Relaxed structures: Fe2CoNi

In Fe2CoNi, every Fe atom was replaced by Al, Mn or W. Each began in the structure of Fe2CoNi, and the atoms and the lattice relaxed within its symmetry.

W2CoNi (P4/mmm), held on the lattice of Fe2CoNi, relaxed in PBEsol (VASP):
{"group": "P4/mmm", "cell": {"a": 2.875, "c": 5.313}, "sites": [["Co", "1d", 0.5, 0.5, 0.5], ["Ni", "1c", 0.5, 0.5, 0], ["W", "2g", 0, 0, 0.2518]]}
